Relaxed structures: SbI3

The amount of Zn in SbI3 was varied, by putting it in place of one Sb atom in cells of 32 and 16 atoms. In each cell the atoms and the lattice relaxed.

Zn substituting for Sb in SbI3 (R-3), 12.5% Zn, relaxed in r2SCAN+D3(BJ) (VASP):
{"group": "R3", "cell": {"a": 14.709, "c": 20.764}, "sites": [["I", "9b", 0.0001, 0.3345, 0.2525], ["I", "9b", 0.0015, 0.8443, 0.2478], ["I", "9b", 0.0023, 0.6684, 0.0807], ["I", "9b", 0.0027, 0.8313, 0.5866], ["I", "9b", 0.0032, 0.1586, 0.0856], ["I", "9b", 0.163, 0.4962, 0.0803], ["I", "9b", 0.1653, 0.001, 0.7474], ["I", "9b", 0.1673, 0.1654, 0.919], ["Sb", "3a", 0, 0, 0.8328], ["Sb", "9b", 0.0035, 0.5011, 0.1673], ["Sb", "9b", 0.0097, 0.5055, 0.8328], ["Zn", "3a", 0, 0, 0.168]]}

Zn substituting for Sb in SbI3 (R-3), 12.5% Zn, relaxed in rev-vdW-DF2 (VASP):
{"group": "R3", "cell": {"a": 14.686, "c": 20.53}, "sites": [["I", "9b", 0.0001, 0.833, 0.5875], ["I", "9b", 0.0002, 0.6679, 0.079], ["I", "9b", 0.0008, 0.3357, 0.5873], ["I", "9b", 0.0013, 0.1679, 0.7465], ["I", "9b", 0.0013, 0.8327, 0.92], ["I", "9b", 0.1578, 0.1563, 0.2494], ["I", "9b", 0.158, 0.0004, 0.0838], ["I", "9b", 0.1669, 0.4989, 0.0794], ["Sb", "3a", 0, 0, 0.8328], ["Sb", "9b", 0.0034, 0.5016, 0.1672], ["Sb", "9b", 0.0096, 0.5049, 0.833], ["Zn", "3a", 0, 0, 0.1678]]}

Zn substituting for Sb in SbI3 (R-3), 25% Zn, relaxed in r2SCAN+D3(BJ) (VASP):
{"group": "R3", "cell": {"a": 7.278, "c": 41.207}, "sites": [["I", "9b", 0.0003, 0.6703, 0.6273], ["I", "9b", 0.0005, 0.331, 0.873], ["I", "9b", 0.0041, 0.6845, 0.1235], ["I", "9b", 0.0071, 0.3235, 0.0429], ["Sb", "3a", 0, 0, 0.4168], ["Sb", "3a", 0, 0, 0.5842], ["Sb", "3a", 0, 0, 0.9159], ["Zn", "3a", 0, 0, 0.083]]}

Zn substituting for Sb in SbI3 (R-3), 25% Zn, relaxed in rev-vdW-DF2 (VASP):
{"group": "R3", "cell": {"a": 7.27, "c": 40.74}, "sites": [["I", "9b", 0.0007, 0.6639, 0.9615], ["I", "9b", 0.0021, 0.3225, 0.042], ["I", "9b", 0.0033, 0.3344, 0.8722], ["I", "9b", 0.0169, 0.67, 0.7909], ["Sb", "3a", 0, 0, 0.4169], ["Sb", "3a", 0, 0, 0.5838], ["Sb", "3a", 0, 0, 0.9164], ["Zn", "3a", 0, 0, 0.083]]}
